Relaxed structures: RbFeMo2O8

A uniaxial stress strained RbFeMo2O8 along [1-100]. Positive strain is tensile. Indices refer to the conventional cell of the ordered crystal (P-3m1). The atoms and the rest of the lattice relaxed, so that the only stress is the imposed one.

RbFeMo2O8 (P-3m1), -3% uniaxial strain along [1-100], spin-polarized, relaxed in LDA (VASP):
{"group": "C2/m", "cell": {"a": 9.25, "b": 5.549, "c": 7.403, "beta": 91.32}, "sites": [["Fe", "2a", 0, 0, 0], ["Mo", "4i", 0.1492, 0.5, 0.7852], ["O", "4i", 0.1777, 0.5, 0.5555], ["O", "4i", 0.185, 0, 0.0927], ["O", "8j", 0.049, 0.2343, 0.8353], ["Rb", "2c", 0, 0, 0.5]]}

RbFeMo2O8 (P-3m1), -1.5% uniaxial strain along [1-100], spin-polarized, relaxed in LDA (VASP):
{"group": "C2/m", "cell": {"a": 9.393, "b": 5.541, "c": 7.091, "beta": 90.08}, "sites": [["Fe", "2a", 0, 0, 0], ["Mo", "4i", 0.1639, 0.5, 0.231], ["O", "4i", 0.1581, 0, 0.8499], ["O", "4i", 0.166, 0.5, 0.4749], ["O", "8j", 0.0765, 0.2343, 0.1527], ["Rb", "2c", 0, 0, 0.5]]}

RbFeMo2O8 (P-3m1), +1.5% uniaxial strain along [1-100], spin-polarized, relaxed in LDA (VASP):
{"group": "C2/m", "cell": {"a": 9.679, "b": 5.468, "c": 7.038, "beta": 90.13}, "sites": [["Fe", "2a", 0, 0, 0], ["Mo", "4i", 0.1696, 0.5, 0.7709], ["O", "4i", 0.1544, 0, 0.1548], ["O", "4i", 0.1665, 0.5, 0.5255], ["O", "8j", 0.0808, 0.2353, 0.8504], ["Rb", "2c", 0, 0, 0.5]]}

RbFeMo2O8 (P-3m1), +3% uniaxial strain along [1-100], spin-polarized, relaxed in LDA (VASP):
{"group": "C2/m", "cell": {"a": 9.822, "b": 5.433, "c": 7.009, "beta": 90.23}, "sites": [["Fe", "2a", 0, 0, 0], ["Mo", "4i", 0.172, 0.5, 0.7719], ["O", "4i", 0.1532, 0, 0.1564], ["O", "4i", 0.167, 0.5, 0.5256], ["O", "8j", 0.0825, 0.2357, 0.8517], ["Rb", "2c", 0, 0, 0.5]]}

RbFeMo2O8 (P-3m1), +3% uniaxial strain along [1-100], other dimensions held, spin-polarized, relaxed in LDA (VASP):
{"group": "C2/m", "cell": {"a": 9.822, "b": 5.506, "c": 7.067, "beta": 90.0}, "sites": [["Fe", "2a", 0, 0, 0], ["Mo", "4i", 0.1706, 0.5, 0.7762], ["O", "4i", 0.1547, 0, 0.1523], ["O", "4i", 0.1678, 0.5, 0.5322], ["O", "8j", 0.0814, 0.2362, 0.8526], ["Rb", "2c", 0, 0, 0.5]]}
